Relaxed structures: HfN

The crystal structure of HfN was changed from P63/mmc to wurtzite, zinc blende or WC type. The composition was held, and the atoms and the lattice relaxed within each structure's symmetry.

HfN (P63mc), relaxed in PBEsol (GPAW):
{"group": "P6_3mc", "cell": {"a": 3.467, "c": 5.586}, "sites": [["Hf", "2b", "1/3", "2/3", 0.9993], ["N", "2b", "1/3", "2/3", 0.3767]]}

HfN (P-6m2), relaxed in PBEsol (GPAW):
{"group": "P-6m2", "cell": {"a": 3.068, "c": 2.888}, "sites": [["Hf", "1a", 0, 0, 0], ["N", "1d", "1/3", "2/3", 0.5]]}
